Relaxed structures from a DFT study of interstitial Ag in Si3N4 (P31c)

They can include metastable forms and reference structures, such as a clean host or a free molecule. Learned potentials proposed many of the starting structures, and made any amorphous part.

A periodic cell (AgN96Si72, charge -3), relaxed in r2SCAN:
169
Lattice="0 13.4278 0 11.6288 6.7139 0 -3.8763 6.7139 -11.2395" pbc="T T T"
Si -2.291 10.536 -11.195
Si -1.408 16.86 -11.208
Si 1.467 17.219 -11.177
Si -0.277 19.595 -11.225
Si 7.582 19.67 -11.185
N 5.053 22.184 -11.125
N -2.685 8.851 -11.025
N 1.246 11.303 -11.023
N -2.378 13.382 -10.994
N 5.284 13.394 -11.018
N 1.154 15.531 -10.998
N -2.684 18.019 -10.999
N 5.116 18.052 -11.041
N 1.343 20.139 -10.991
N 2.712 9.311 -9.716
N -1.648 11.095 -9.679
N 2.852 13.1 -9.711
N -1.19 16.027 -9.689
N 6.569 16.044 -9.707
N 2.12 17.824 -9.668
N -1.082 19.848 -9.703
N 6.726 19.845 -9.672
Si 4.213 21.814 -9.683
N 6.04 24.505 -9.735
Si 1.327 12.286 -9.594
Si -1.607 12.826 -9.559
Si 6.097 12.812 -9.609
N 0.013 13.403 -9.557
N 7.718 13.424 -9.598
Si 0.282 15.106 -9.578
Si 8.04 15.123 -9.599
Si -2.603 19.012 -9.573
Si 5.19 19.028 -9.605
Si 2.217 19.562 -9.6
N 3.854 20.117 -9.568
N 0.002 8.941 -8.742
N 3.852 15.661 -8.742
N 7.746 22.376 -8.727
Si -0.241 7.256 -8.436
Si 1.581 9.587 -8.433
Si -1.348 9.961 -8.414
Si 3.648 13.966 -8.437
Si -2.32 16.326 -8.404
Si 5.429 16.311 -8.434
Si 2.5 16.697 -8.415
Si 7.53 20.697 -8.403
Si 6.386 23.413 -8.432
N -2.639 8.815 -8.224
N 1.216 11.276 -8.204
N -2.454 13.438 -8.195
N 5.286 13.438 -8.219
N 1.226 15.533 -8.203
N -2.695 18.005 -8.199
N 5.067 17.999 -8.223
N 1.404 20.161 -8.213
N 5.113 22.237 -8.249
N -1.042 7.014 -6.923
N 2.184 9.018 -6.894
N -1.158 10.799 -6.897
N 6.574 10.815 -6.906
N 2.838 13.723 -6.908
N -1.674 15.743 -6.908
N 6.044 15.737 -6.906
N 2.706 17.515 -6.887
N 6.714 20.454 -6.882
Si 2.24 7.283 -6.797
Si 0.315 11.714 -6.778
N 0 13.417 -6.769
N 7.738 13.418 -6.795
Si -1.63 14.022 -6.768
Si 6.118 13.993 -6.789
Si 1.314 14.545 -6.781
Si 9.051 14.531 -6.784
Si 4.177 18.441 -6.797
N 3.87 20.138 -6.796
Si 5.177 21.273 -6.808
Si 8.088 11.706 -6.699
N 3.858 11.19 -5.971
N 7.736 17.912 -5.966
N -0.012 17.903 -5.877
Si -0.262 6.181 -5.607
Si 2.535 10.143 -5.615
Si 5.438 10.548 -5.623
Si 3.653 12.87 -5.63
Si -1.414 16.886 -5.585
Si 6.389 16.875 -5.638
Si 1.555 17.253 -5.605
Si 9.307 17.26 -5.631
Si 7.525 19.591 -5.616
N 1.434 6.67 -5.426
N 5.067 8.859 -5.43
N 1.242 11.29 -5.393
N 9.006 11.322 -5.36
N 5.276 13.42 -5.408
N 1.24 15.553 -5.396
N 8.909 15.591 -5.449
N 5.11 18.035 -5.416
N 9.17 20.094 -5.41
N -1.017 6.702 -4.18
N -1.24 15.833 -4.204
N 2.75 9.352 -4.069
N 5.985 11.129 -4.1
N 2.839 13.116 -4.102
N 6.566 16.088 -4.102
N 2.209 17.84 -4.079
N 9.931 17.827 -4.106
N 6.735 19.801 -4.079
Si 2.277 6.164 -4.006
N 3.903 6.736 -3.99
Si 4.25 8.447 -3.954
Si 1.321 12.287 -3.971
Si 6.137 12.853 -3.982
N 0.008 13.389 -3.971
N 7.71 13.487 -3.979
Si 0.28 15.091 -4.016
Si 8.037 15.149 -4.006
Si 5.195 19.022 -3.985
Si 9.993 19.558 -3.974
Si 9.192 12.575 -3.369
N 7.812 8.893 -3.146
N 0.04 9.031 -3.128
N 3.854 15.657 -3.13
Si -0.169 7.346 -2.814
Si 7.548 7.26 -2.811
Si 1.602 9.636 -2.793
Si 9.377 9.76 -2.841
Si 6.613 10.101 -2.807
Si 3.638 13.964 -2.817
Si 5.428 16.317 -2.823
Si 2.519 16.693 -2.808
Si 10.259 16.699 -2.817
N 8.268 11.166 -2.661
Ag -0.273 4.568 -2.628
N 1.482 6.776 -2.613
N 5.208 8.847 -2.606
N 1.249 11.321 -2.557
N 5.261 13.438 -2.589
N 1.222 15.536 -2.614
N 8.969 15.586 -2.635
N 5.054 18.002 -2.603
N 9.172 20.102 -2.574
Si 9.104 14.23 -1.48
N 2.707 4.088 -1.265
N 6.73 7.002 -1.273
N 2.192 9.031 -1.26
N 9.899 9.024 -1.254
N 2.817 13.738 -1.282
N 6.001 15.744 -1.283
N 10.46 17.523 -1.291
Si 4.191 5.019 -1.167
N 3.902 6.721 -1.166
Si 2.275 7.301 -1.157
Si 9.967 7.301 -1.171
Si 5.221 7.864 -1.193
N 6.457 10.75 -1.154
Si 0.288 11.729 -1.163
N -0.023 13.433 -1.16
N 10.843 13.962 -1.161
Si 1.285 14.553 -1.178
Si 7.876 11.701 -1.08
Si 6.05 14.012 -1.148
N 7.609 13.396 -1.031
N 3.799 11.19 -0.256
N 7.751 17.876 -0.323
N 0.017 4.508 -0.163
Si 7.534 6.133 -0.012
Si 10.257 10.163 -0.008
Si 6.407 16.845 -0.009
Si 9.311 17.137 -0.04

A periodic cell (AgN48Si36, charge +1), relaxed in HSE06:
85
Lattice="3.8763 -6.7139 5.6197 -7.7525 0 5.6197 -3.8763 -6.7139 -5.6197" pbc="T T T"
N -3.886 -6.71 -3.982
N -2.684 -8.868 -2.609
N -6.329 -6.699 -2.595
N -2.618 -4.609 -2.601
N -1.704 -11.118 -1.278
N -5.038 -9.339 -1.282
N -8.781 -6.409 -1.281
N -1.025 -6.399 -1.279
N -5.557 -4.405 -1.279
N -1.165 -2.611 -1.279
Si -3.571 -8.418 -1.172
N -3.874 -6.719 -1.171
Si -5.504 -6.137 -1.177
Si -2.566 -5.588 -1.169
Si -1.372 -10.004 0.011
Si -6.182 -9.608 -0.012
Si -7.974 -7.265 -0.013
Si -0.227 -7.243 0.011
Si -5.223 -3.278 -0.001
Si -2.308 -2.886 -0.001
N -2.63 -8.828 0.208
N -6.331 -6.743 0.207
N -2.673 -4.575 0.212
N -1.15 -10.802 1.535
N -5.575 -9.028 1.542
N -8.781 -7.031 1.541
N -1.028 -7.036 1.536
N -5.04 -4.101 1.529
N -1.687 -2.316 1.529
Si 0.316 -11.727 1.64
Si -10.341 -7.837 1.625
Si -2.562 -7.843 1.639
Si -5.495 -7.273 1.624
N -3.87 -6.713 1.638
Si -3.564 -5.008 1.636
Si -1.639 -0.584 1.636
N -3.852 -11.208 2.487
N -0.029 -4.493 2.487
N -7.755 -4.448 2.486
Si -4.094 -12.891 2.804
Si -2.292 -10.544 2.815
Si -5.177 -10.176 2.806
Si -0.234 -6.176 2.816
Si -7.986 -6.111 2.805
Si 1.528 -3.863 2.806
Si -6.177 -3.816 2.804
Si -9.109 -3.429 2.815
Si -1.366 -3.443 2.804
N -6.49 -11.32 3.011
Ag -7.754 -8.955 2.968
N -2.684 -8.861 3.018
N -6.339 -6.676 3.011
N 1.419 -6.678 3.018
N -2.639 -4.603 3.026
N -6.544 -2.133 3.025
N -5.03 -9.346 4.342
N -1.039 -6.418 4.341
N -5.57 -4.402 4.338
Si -6.435 -12.313 4.447
N -3.884 -6.719 4.449
Si -5.507 -6.132 4.447
Si 2.24 -6.144 4.45
Si -2.565 -5.598 4.444
Si -7.443 -1.7 4.443
Si -3.557 -8.417 4.451
N -7.754 -8.954 5.29
N -0.002 -8.954 5.31
N -3.879 -2.241 5.315
Si -6.161 -9.616 5.631
Si -0.229 -7.271 5.618
Si -5.232 -3.275 5.607
N -6.551 -11.293 5.828
N -2.626 -8.831 5.832
N -6.332 -6.742 5.828
N 1.417 -6.743 5.831
N -2.676 -4.578 5.827
N -6.505 -2.112 5.827
N -1.033 -7.019 7.149
N -5.581 -9.024 7.154
Si -3.553 -5.038 7.244
N -5.032 -4.09 7.16
Si -2.557 -7.843 7.256
Si -5.512 -7.293 7.259
N -3.88 -6.725 7.257
N -3.879 -6.712 10.069

A periodic cell (AgN48Si36, net moment 1 μB), relaxed in HSE06:
85
Lattice="3.8763 -6.7139 5.6197 -7.7525 0 5.6197 -3.8763 -6.7139 -5.6197" pbc="T T T"
N -3.899 -6.708 -3.984
N -2.741 -8.854 -2.629
N -6.34 -6.691 -2.599
N -2.63 -4.604 -2.601
N -1.701 -11.117 -1.271
N -5.051 -9.33 -1.286
N -8.781 -6.425 -1.285
N -1.025 -6.401 -1.271
N -5.566 -4.405 -1.278
N -1.16 -2.62 -1.277
Si -3.583 -8.414 -1.174
N -3.882 -6.712 -1.169
Si -5.514 -6.137 -1.177
Si -2.565 -5.589 -1.173
Si -1.369 -10.004 0.025
Si -6.173 -9.602 0
Si -7.984 -7.261 0.001
Si -0.228 -7.246 0.025
Si -5.222 -3.278 -0.006
Si -2.308 -2.885 -0.006
N -2.623 -8.817 0.199
N -6.335 -6.743 0.208
N -2.675 -4.57 0.207
N -1.175 -10.827 1.541
N -5.451 -9.023 1.487
N -1.038 -7.003 1.541
N -8.846 -6.926 1.488
N -5.032 -4.092 1.526
N -1.698 -2.313 1.525
Si 0.309 -11.729 1.636
Si -10.341 -7.822 1.617
Si -2.561 -7.836 1.637
Si -5.481 -7.281 1.617
N -3.861 -6.702 1.636
Si -3.557 -5.003 1.636
Si -1.646 -0.58 1.636
N -3.874 -11.197 2.505
N -7.752 -4.471 2.504
N -0.01 -4.48 2.504
Si -4.11 -12.88 2.803
Si -2.311 -10.545 2.817
Si -5.223 -10.158 2.801
Si -7.979 -6.158 2.801
Si -0.226 -6.159 2.817
Si -6.178 -3.834 2.803
Si 1.565 -3.833 2.801
Si -9.099 -3.444 2.817
Si -1.349 -3.434 2.803
N -6.473 -11.378 2.991
Ag -7.755 -8.955 3.013
N -2.673 -8.854 3.02
N 1.42 -6.691 3.019
N -6.298 -6.633 2.991
N -2.626 -4.598 3.021
N -6.546 -2.146 3.021
N -5.033 -9.344 4.349
N -1.033 -6.41 4.342
N -5.555 -4.394 4.334
Si -6.432 -12.326 4.445
Si -3.559 -8.418 4.448
Si -5.497 -6.123 4.446
Si 2.241 -6.142 4.447
Si -2.559 -5.589 4.443
Si -7.439 -1.709 4.443
N -3.873 -6.715 4.451
N -0.002 -8.954 5.297
N -3.879 -2.24 5.345
N -7.755 -8.954 5.423
Si -6.163 -9.613 5.645
Si -0.229 -7.272 5.613
Si -5.23 -3.286 5.62
N -6.564 -11.292 5.819
N -2.622 -8.832 5.827
N -6.326 -6.754 5.819
N 1.414 -6.746 5.826
N -2.673 -4.575 5.828
N -6.503 -2.117 5.828
N -1.029 -7.029 7.145
N -5.09 -4.202 7.106
N -5.547 -9.033 7.161
Si -3.567 -5.047 7.237
Si -2.556 -7.851 7.256
Si -5.507 -7.297 7.256
N -3.875 -6.739 7.255
N -3.881 -6.722 10.07

A periodic cell (AgN48Si36, charge -1), relaxed in HSE06:
85
Lattice="3.8763 -6.7139 5.6197 -7.7525 0 5.6197 -3.8763 -6.7139 -5.6197" pbc="T T T"
N -3.875 -6.733 -3.96
N -2.677 -8.876 -2.581
N -6.33 -6.699 -2.57
N -2.599 -4.619 -2.602
N -8.996 -6.672 -1.425
N -1.7 -11.127 -1.272
N -5.014 -9.351 -1.26
N -5.374 -4.417 -1.318
N -1.171 -2.599 -1.25
N -3.827 -6.732 -1.174
N -1.01 -6.434 -1.242
Si -2.538 -5.604 -1.166
Si -3.549 -8.432 -1.149
Si -5.467 -6.166 -1.147
Si -1.336 -10.014 0.008
Si -6.191 -9.5 0.026
Si -0.203 -7.283 0.021
Si -7.922 -7.015 0.009
Si -5.191 -3.301 0.01
Si -2.296 -2.89 0.026
N -2.606 -8.847 0.233
N -6.114 -7.002 0.188
N -2.654 -4.583 0.224
Ag -7.706 -4.518 0.164
N -1.161 -10.833 1.538
Si 0.314 -11.751 1.647
N -5.514 -9.079 1.592
N -8.774 -7.053 1.597
N -1 -7.045 1.552
N -5.008 -4.107 1.561
N -1.685 -2.32 1.555
Si -10.296 -7.853 1.656
Si -2.523 -7.868 1.662
Si -5.427 -7.358 1.686
N -3.812 -6.733 1.698
Si -3.531 -5.031 1.657
Si -1.633 -0.585 1.663
N 0.007 -4.488 2.496
N -3.863 -11.231 2.574
N -7.732 -4.485 2.679
Si -2.278 -10.581 2.838
Si -7.958 -6.196 2.847
Si -0.22 -6.165 2.82
Si 1.576 -3.836 2.811
Si -1.327 -3.44 2.833
Si -4.125 -12.926 2.855
Si -5.212 -10.191 2.851
Si -6.144 -3.837 2.862
Si -9.092 -3.439 2.86
N -6.519 -11.312 3.036
N -2.649 -8.885 3.047
N -6.287 -6.676 3.03
N 1.419 -6.7 3.031
N -2.6 -4.603 3.034
N -6.58 -2.168 3.017
N -5.047 -9.286 4.349
Si -6.477 -12.363 4.416
N -1.021 -6.406 4.353
N -5.496 -4.387 4.377
Si -3.541 -8.403 4.455
N -3.846 -6.705 4.481
Si -5.477 -6.124 4.471
Si 2.222 -6.146 4.467
Si -2.542 -5.56 4.477
Si -7.428 -1.703 4.468
N -7.744 -8.967 5.331
N 0.014 -8.955 5.334
N -3.877 -2.135 5.366
Si -6.181 -9.626 5.632
Si -0.221 -7.272 5.628
Si -5.175 -3.215 5.64
N -6.62 -11.314 5.8
N -2.6 -8.829 5.838
N -6.309 -6.754 5.844
N -2.681 -4.521 5.836
N 1.414 -6.744 5.857
N -6.522 -2.133 5.858
N -1.023 -7.02 7.14
N -5.552 -9.048 7.17
N -5.031 -4.091 7.16
Si -2.544 -7.836 7.285
Si -5.491 -7.302 7.275
N -3.863 -6.711 7.274
Si -3.555 -4.994 7.255
N -3.929 -6.735 10.085

A periodic cell (AgN48Si36, charge -2, net moment 1 μB), relaxed in HSE06:
85
Lattice="3.8763 -6.7139 5.6197 -7.7525 0 5.6197 -3.8763 -6.7139 -5.6197" pbc="T T T"
N -3.881 -6.688 -3.984
N -3.396 -9.014 -2.687
N -6.334 -6.66 -2.609
N -2.619 -4.57 -2.609
N -1.734 -11.117 -1.262
N -8.788 -6.389 -1.324
N -5.587 -4.381 -1.281
N -1.15 -2.588 -1.252
N -5.169 -9.323 -1.159
N -0.95 -6.282 -1.229
Si -5.516 -6.115 -1.181
Si -2.556 -5.608 -1.209
Si -3.712 -8.41 -1.125
N -3.902 -6.688 -1.125
Si -1.374 -9.982 -0.011
Si -8.001 -7.191 0.004
Si -0.211 -7.213 0.024
Si -5.219 -3.271 0.001
Si -2.316 -2.88 0.007
Si -6.266 -9.596 0.074
N -2.637 -8.792 0.183
N -6.324 -6.725 0.198
N -2.695 -4.567 0.181
N -8.802 -6.668 1.395
N -1.161 -10.773 1.534
N -1.03 -7.032 1.545
N -5.016 -4.062 1.546
N -1.765 -2.295 1.524
Si 0.313 -11.736 1.628
N -5.587 -8.988 1.583
Si -2.568 -7.818 1.628
Si -5.503 -7.238 1.634
Si -1.602 -0.572 1.632
N -3.868 -6.679 1.655
Si -3.511 -4.965 1.659
Si -10.191 -7.816 1.914
N -3.885 -11.167 2.489
N 0.042 -4.547 2.475
N -7.72 -4.385 2.535
Si -4.097 -12.862 2.786
Si -2.308 -10.524 2.803
Si -5.236 -10.146 2.822
Si -0.214 -6.171 2.819
Si -7.985 -6.068 2.78
Si -6.148 -3.775 2.841
Si 1.601 -3.711 2.778
Si -9.094 -3.403 2.842
Si -1.143 -3.32 2.825
N -6.521 -11.315 3.004
Ag -8.058 -8.846 2.982
N -2.694 -8.837 3.017
N 1.421 -6.742 3.049
N -6.324 -6.621 3.02
N -2.552 -4.56 3.011
N -6.508 -2.098 3.081
N -1.036 -6.419 4.344
Si -6.446 -12.295 4.449
N -5.033 -9.32 4.357
Si -2.54 -5.542 4.421
N -5.549 -4.357 4.358
Si -3.556 -8.387 4.46
N -3.867 -6.685 4.457
Si -5.495 -6.085 4.469
Si 2.231 -6.127 4.457
Si -7.413 -1.678 4.536
N -0.013 -8.948 5.272
N -7.75 -8.922 5.379
N -3.934 -2.198 5.418
Si -6.171 -9.581 5.649
Si -0.221 -7.268 5.608
Si -5.274 -3.257 5.7
N -6.578 -11.25 5.809
N -2.626 -8.825 5.847
N -6.304 -6.767 5.827
N 1.407 -6.734 5.838
N -2.674 -4.582 5.849
N -6.505 -2.068 5.928
N -5.136 -4.357 7.043
N -1.02 -7.019 7.139
N -5.547 -9.016 7.166
Si -3.592 -5.059 7.232
Si -2.539 -7.847 7.288
Si -5.495 -7.282 7.276
N -3.855 -6.755 7.282
N -3.884 -6.694 10.079

A periodic cell (AgN48Si36, charge -3), relaxed in HSE06:
85
Lattice="3.8763 -6.7139 5.6197 -7.7525 0 5.6197 -3.8763 -6.7139 -5.6197" pbc="T T T"
N -4.155 -6.788 -4.102
Si -2.771 -7.807 -3.92
Si -3.345 -5.23 -3.921
N -2.908 -8.954 -2.639
N -6.401 -6.733 -2.61
N -2.774 -4.359 -2.471
N -1.704 -11.126 -1.287
N -5.077 -9.358 -1.273
N -3.815 -6.729 -1.264
Si -5.442 -6.177 -1.266
Si -2.478 -5.601 -1.268
N -5.597 -4.442 -1.298
N -1.16 -2.593 -1.264
Si -3.601 -8.44 -1.161
N -8.78 -6.396 -1.249
N -0.938 -6.315 -1.232
Si -1.318 -10.044 0.045
Si -6.209 -9.552 0.012
Si -0.217 -7.221 -0.028
Si -5.25 -3.326 -0.021
Si -2.356 -2.936 -0.05
N -6.11 -6.87 0.096
N -2.613 -8.863 0.191
Si -7.855 -7.102 0.186
N -2.689 -4.609 0.186
N -1.128 -10.875 1.532
N -5.442 -9.04 1.507
N -0.996 -7.073 1.54
N -5.049 -4.112 1.517
N -1.821 -2.365 1.512
Si -2.526 -7.872 1.615
Si -5.431 -7.277 1.616
N -3.795 -6.73 1.617
Si -3.557 -5.021 1.609
Si -1.814 -0.63 1.59
N -9.743 -6.372 1.995
N -3.875 -11.219 2.488
Si -8.066 -6.364 2.459
N -7.806 -4.504 2.461
N -0.05 -4.528 2.488
Si -4.14 -12.895 2.84
Si -2.275 -10.583 2.767
Si -5.195 -10.166 2.795
Si -0.242 -6.201 2.806
Si -6.243 -3.911 2.8
Si 1.519 -3.87 2.794
Si -9.115 -3.449 2.827
Si -1.368 -3.437 2.799
Ag -7.899 -8.827 2.853
N -6.198 -6.5 2.919
N -6.497 -11.325 2.99
N -2.674 -8.883 3.007
N 1.417 -6.691 3.004
N -2.654 -4.598 3.018
N -6.568 -2.175 3.022
N -5.042 -9.339 4.335
N -1.083 -6.43 4.319
Si -3.568 -8.416 4.426
Si 2.231 -6.152 4.447
Si -5.514 -6.087 4.413
Si -2.591 -5.575 4.435
N -5.564 -4.347 4.365
Si -6.425 -12.305 4.454
N -3.878 -6.712 4.458
Si -7.434 -1.699 4.459
N -0.053 -8.979 5.268
N -7.751 -8.945 5.359
N -3.887 -2.163 5.366
Si -6.182 -9.609 5.64
Si -0.306 -7.306 5.588
Si -5.226 -3.207 5.645
N -6.596 -11.264 5.79
N -2.637 -8.845 5.813
N -6.304 -6.757 5.8
N 1.307 -6.759 5.769
N -2.699 -4.552 5.822
N -6.518 -2.076 5.865
N -5.538 -9.019 7.145
N -1.062 -7.041 7.146
N -5.099 -4.19 7.118
Si -5.506 -7.297 7.234
Si -3.578 -5.036 7.235
Si -2.579 -7.881 7.264
N -3.872 -6.734 7.253
N -3.881 -6.709 10.037

A periodic cell (AgN48Si36, charge -4, net moment 1 μB), relaxed in HSE06:
85
Lattice="3.8763 -6.7139 5.6197 -7.7525 0 5.6197 -3.8763 -6.7139 -5.6197" pbc="T T T"
N -4.046 -6.781 -4.189
Si -3.372 -5.177 -3.89
N -2.772 -8.895 -2.676
N -6.356 -6.73 -2.644
N -2.879 -4.194 -2.462
Si -2.478 -5.654 -1.451
N -1.695 -11.131 -1.3
N -5.076 -9.351 -1.306
N -8.759 -6.399 -1.296
N -5.635 -4.455 -1.29
N -1.223 -2.521 -1.302
Si -3.581 -8.424 -1.236
N -3.887 -6.734 -1.223
Si -5.526 -6.211 -1.2
N -0.855 -6.264 -1.141
Si -2.366 -2.962 -0.075
Si -1.334 -10.04 0.021
Si -6.244 -9.535 -0.021
Si -0.176 -7.226 0.02
Si -5.251 -3.338 -0.024
N -2.701 -4.638 0.131
N -2.619 -8.857 0.163
N -6.302 -6.856 0.155
Si -8.18 -7.213 0.325
N -1.138 -10.866 1.511
N -5.515 -9.041 1.513
Si -10.239 -7.69 1.522
N -5.053 -4.132 1.513
N -1.81 -2.372 1.491
Si -2.55 -7.877 1.595
Si -5.505 -7.268 1.605
N -0.991 -7.101 1.563
N -3.838 -6.75 1.606
Si -3.551 -5.046 1.559
Si -1.707 -0.631 1.567
N -3.868 -11.223 2.447
N -9.829 -6.242 2.462
N -0.041 -4.521 2.493
N -7.812 -4.436 2.529
Si -8.065 -6.218 2.66
Si -4.106 -12.91 2.818
Si -2.276 -10.594 2.762
Si -5.19 -10.182 2.778
Si -0.228 -6.199 2.81
Si -6.22 -3.888 2.81
Si 1.518 -3.841 2.781
Si -9.169 -3.392 2.832
Si -1.38 -3.447 2.771
Ag -7.875 -8.765 2.862
N -6.504 -11.31 3.009
N -2.678 -8.893 2.991
N 1.431 -6.689 2.998
N -6.196 -6.524 2.971
N -2.645 -4.63 2.986
N -6.547 -2.165 3.017
N -5.026 -9.352 4.319
N -1.054 -6.428 4.325
N -5.515 -4.392 4.337
Si -3.55 -8.433 4.422
Si 2.256 -6.161 4.442
Si -5.471 -6.108 4.425
Si -2.569 -5.581 4.427
Si -6.399 -12.344 4.463
N -3.843 -6.733 4.463
Si -7.448 -1.741 4.463
N -7.736 -8.956 5.307
N -0.062 -8.983 5.282
N -3.949 -2.218 5.371
Si -6.16 -9.63 5.625
Si -0.272 -7.308 5.593
Si -5.292 -3.262 5.629
N -6.536 -11.294 5.819
N -2.638 -8.856 5.817
N -6.265 -6.76 5.818
N 1.341 -6.761 5.77
N -2.679 -4.557 5.811
N -6.693 -2.334 5.844
N -5.52 -9.003 7.113
N -1.046 -7.041 7.132
N -5.071 -4.177 7.14
Si -5.474 -7.291 7.241
N -3.846 -6.724 7.248
Si -3.555 -5.025 7.238
Si -2.559 -7.879 7.26
N -3.864 -6.729 10.01

A periodic cell (AgN48Si36, charge -5), relaxed in HSE06:
85
Lattice="3.8763 -6.7139 5.6197 -7.7525 0 5.6197 -3.8763 -6.7139 -5.6197" pbc="T T T"
N -4.03 -6.788 -4.194
Si -3.36 -5.189 -3.891
N -2.908 -8.925 -2.683
N -6.346 -6.722 -2.652
N -2.885 -4.19 -2.461
Si -2.459 -5.66 -1.452
N -1.692 -11.126 -1.305
N -5.096 -9.354 -1.285
N -8.763 -6.396 -1.31
N -5.639 -4.457 -1.285
N -1.239 -2.499 -1.305
Si -3.612 -8.424 -1.218
N -3.878 -6.727 -1.219
Si -5.518 -6.217 -1.199
N -0.845 -6.251 -1.133
Si -2.365 -2.955 -0.07
Si -1.333 -10.042 0.023
Si -6.262 -9.517 -0.01
Si -0.175 -7.224 0.011
Si -5.252 -3.337 -0.023
N -6.249 -6.906 0.138
N -2.701 -4.628 0.133
N -2.616 -8.855 0.163
Si -8.192 -7.185 0.397
N -1.15 -10.875 1.51
N -5.485 -9.048 1.511
N -5.05 -4.127 1.513
N -1.816 -2.368 1.493
Si -2.539 -7.877 1.596
Si -10.199 -7.73 1.567
Si -5.481 -7.278 1.598
N -0.981 -7.109 1.567
N -3.817 -6.746 1.613
Si -3.539 -5.039 1.564
Si -1.692 -0.628 1.563
N -3.872 -11.225 2.45
N -9.839 -6.237 2.479
N -0.04 -4.538 2.496
N -7.811 -4.407 2.549
Si -8.067 -6.201 2.558
Si -4.103 -12.914 2.822
Si -2.281 -10.6 2.764
Si -5.197 -10.184 2.778
Si -0.224 -6.206 2.813
Si -6.218 -3.876 2.815
Si 1.518 -3.832 2.772
Si -9.176 -3.384 2.839
Si -1.347 -3.429 2.778
Ag -7.921 -8.75 2.861
N -6.192 -6.526 2.947
N -6.513 -11.307 3.004
N -2.672 -8.895 2.994
N 1.433 -6.699 2.999
N -2.63 -4.621 2.985
N -6.54 -2.152 3.021
N -5.028 -9.354 4.321
N -1.056 -6.427 4.328
N -5.5 -4.392 4.326
Si -3.552 -8.431 4.419
Si 2.261 -6.158 4.436
Si -5.477 -6.109 4.406
Si -2.571 -5.569 4.427
Si -6.393 -12.345 4.459
N -3.842 -6.73 4.457
Si -7.448 -1.743 4.47
N -7.735 -8.961 5.336
N -0.064 -8.979 5.28
N -3.959 -2.211 5.369
Si -6.16 -9.63 5.632
Si -0.266 -7.305 5.592
Si -5.294 -3.26 5.631
N -6.533 -11.295 5.817
N -2.638 -8.854 5.815
N -6.26 -6.767 5.804
N 1.346 -6.756 5.766
N -2.686 -4.553 5.815
N -6.713 -2.368 5.835
N -5.513 -9 7.114
N -1.042 -7.041 7.127
N -5.102 -4.226 7.117
Si -5.473 -7.287 7.233
N -3.843 -6.728 7.245
Si -3.567 -5.024 7.234
Si -2.556 -7.876 7.261
N -3.861 -6.728 10.008

A periodic cell (AgN48Si36, charge -3, net moment 2 μB), relaxed in HSE06:
85
Lattice="3.8763 -6.7139 5.6197 -7.7525 0 5.6197 -3.8763 -6.7139 -5.6197" pbc="T T T"
N -4.055 -6.79 -4.157
Si -3.382 -5.172 -3.899
N -2.773 -8.913 -2.646
N -6.364 -6.738 -2.633
N -2.859 -4.217 -2.466
Si -2.478 -5.654 -1.442
N -1.7 -11.132 -1.297
N -5.068 -9.363 -1.301
N -8.771 -6.403 -1.271
N -5.622 -4.454 -1.291
N -1.193 -2.539 -1.285
Si -3.586 -8.436 -1.207
N -3.872 -6.742 -1.229
N -0.859 -6.281 -1.177
Si -5.503 -6.202 -1.217
Si -2.361 -2.965 -0.069
Si -1.335 -10.043 0.024
Si -6.227 -9.561 -0.023
Si -0.187 -7.225 0.012
Si -5.25 -3.333 -0.024
N -6.262 -6.855 0.145
N -2.693 -4.644 0.131
N -2.622 -8.864 0.179
Si -8.06 -7.199 0.258
N -1.134 -10.869 1.514
N -5.524 -9.046 1.516
N -5.055 -4.132 1.513
N -1.803 -2.376 1.494
Si -2.546 -7.879 1.605
Si -10.305 -7.738 1.622
Si -5.482 -7.279 1.603
N -0.996 -7.097 1.555
N -3.835 -6.749 1.611
Si -3.55 -5.043 1.559
Si -1.727 -0.636 1.573
N -9.812 -6.261 2.41
N -3.868 -11.229 2.464
N -0.045 -4.524 2.485
N -7.808 -4.424 2.505
Si -8.07 -6.183 2.624
Si -4.112 -12.913 2.827
Si -2.275 -10.594 2.766
Si -5.186 -10.183 2.783
Si -0.235 -6.202 2.809
Si -6.22 -3.862 2.802
Si 1.516 -3.862 2.787
Si -1.385 -3.454 2.774
Si -9.164 -3.384 2.833
Ag -7.877 -8.772 2.878
N -6.502 -11.312 3.002
N -2.682 -8.895 2.997
N 1.426 -6.686 2.999
N -6.25 -6.57 2.956
N -2.651 -4.63 2.988
N -6.544 -2.148 3.023
N -5.033 -9.353 4.322
N -1.065 -6.435 4.322
N -5.549 -4.387 4.336
Si -3.559 -8.432 4.424
N -3.871 -6.731 4.446
Si 2.245 -6.159 4.445
Si -5.502 -6.113 4.414
Si -2.582 -5.59 4.422
Si -6.413 -12.322 4.453
Si -7.441 -1.711 4.46
N -7.743 -8.955 5.296
N -0.055 -8.984 5.284
N -3.918 -2.216 5.345
Si -6.165 -9.625 5.627
Si -0.277 -7.309 5.594
Si -5.264 -3.251 5.622
N -6.544 -11.291 5.816
N -2.638 -8.851 5.817
N -6.281 -6.754 5.815
N 1.337 -6.762 5.774
N -2.687 -4.567 5.808
N -6.609 -2.217 5.85
N -5.533 -8.999 7.118
N -1.049 -7.038 7.138
N -5.07 -4.159 7.137
Si -5.485 -7.287 7.238
N -3.857 -6.723 7.245
Si -3.56 -5.027 7.233
Si -2.564 -7.87 7.256
N -3.871 -6.713 10.018
